Trigonal CsRbZn2SbP from first principles

CsRbZn2SbP was derived from CsRbZn2P2 (P-3m1) by making a 1 + 1 superlattice of P and Sb (0001) planes.

Method
We optimised the atoms and lattice with plane-wave r2SCAN in VASP, keeping the symmetry. We then ran the hybrid HSE06 (VASP) on the result. For comparison we relaxed it with PBEsol (Quantum ESPRESSO) and the machine-learned potential PET-OMat-S.

Computing times, on virtual CPUs of a shared Intel Xeon server
Method | k-points | One run
r2SCAN (VASP) | 7×7×2 | not given
r2SCAN (GPAW) | 7×7×2 | 9.5 min on 2 CPUs
PBEsol (Quantum ESPRESSO) | 7×7×2 | not given
SCAN+rVV10 (VASP) | 7×7×2 | not given
r2SCAN+D3(BJ) (GPAW) | 7×7×2 | 9.6 min on 2 CPUs
CAM-B3LYP (VASP) | 4×4×1 | not given
HSE06 (VASP) | 4×4×1 | not given
PET-OMat-S | n/a | under 1 s on 1 CPU
One run is the wall time to compute the 6-atom cell from scratch, at fixed geometry with those k-points, plus any analysis of its bands, orbitals and charges, which differs between methods.

Spin-orbit coupling is left out of the properties listed below, though the crystal holds Sb. The formation energy's elemental references include orthorhombic P.

Properties
Method | Band gap (eV) | Formation energy (eV/atom) | Volume per atom (Å³) | Bulk modulus (GPa)
r2SCAN | 0.02 | −0.461 | 31.41 | n/a
HSE06 | 0.41 | n/a | n/a | n/a
PBEsol | 0.00 | −0.331 | 30.28 | n/a
PET-OMat-S | n/a | −0.337 | 32.37 | 27

The r2SCAN gap is so narrow that the bands may be crossed or inverted. CAM-B3LYP typically makes a semiconductor's gap 2.5 eV too wide. The hybrid CAM-B3LYP in the program VASP disagrees on the band gap, giving 2.77 eV.

Stability
At 0 K, PET-OMat-S finds no imaginary vibration in a supercell of 24 atoms.

Structure
Trigonal, P3m1 (No. 156), with a = 4.356 Å, c = 11.470 Å
Sb 1b (1/3, 2/3, 0.7408)
P 1c (2/3, 1/3, 0.2596)
Zn 1b (1/3, 2/3, 0.2606), 1c (2/3, 1/3, 0.7391)
Rb 1a (0, 0, 0.4897)
Cs 1a (0, 0, 0.0102)